Relaxed structures: CoAuBi4

In CoAuBi4, every Bi atom was replaced by As or Sb. Each began in the structure of CoAuBi4, and the atoms and the lattice relaxed within its symmetry.

CoAuSb4 (C2/m), held on the lattice of CoAuBi4, relaxed in rev-vdW-DF2 (VASP):
{"group": "C2/m", "cell": {"a": 13.098, "b": 3.346, "c": 7.105, "beta": 105.59}, "sites": [["Au", "2a", 0, 0, 0], ["Co", "2c", 0, 0, 0.5], ["Sb", "4i", 0.1244, 0.5, 0.775], ["Sb", "4i", 0.1254, 0.5, 0.3438]]}
